Relaxed structures: Mg4SSeTe2

The S and Te atoms of Mg4SSeTe2 were arranged in different patterns on the sites that they share. All patterns used one cell of 16 atoms with 6 of these sites, and the atoms and the lattice relaxed.

Mg4SSeTe2 (Pm), relaxed in PBEsol (VASP):
{"group": "Pm", "cell": {"a": 6.032, "b": 4.321, "c": 8.723, "beta": 90.01}, "sites": [["Mg", "1a", 0.7204, 0, 0.0237], ["Mg", "1a", 0.7634, 0, 0.4756], ["Mg", "1b", 0.2211, 0.5, 0.735], ["Mg", "1b", 0.2881, 0.5, 0.2658], ["S", "1a", 0.4984, 0, 0.2604], ["Se", "1b", 0.9995, 0.5, 0.484], ["Te", "1a", 0.5052, 0, 0.7409], ["Te", "1b", 0.0039, 0.5, 0.0147]]}
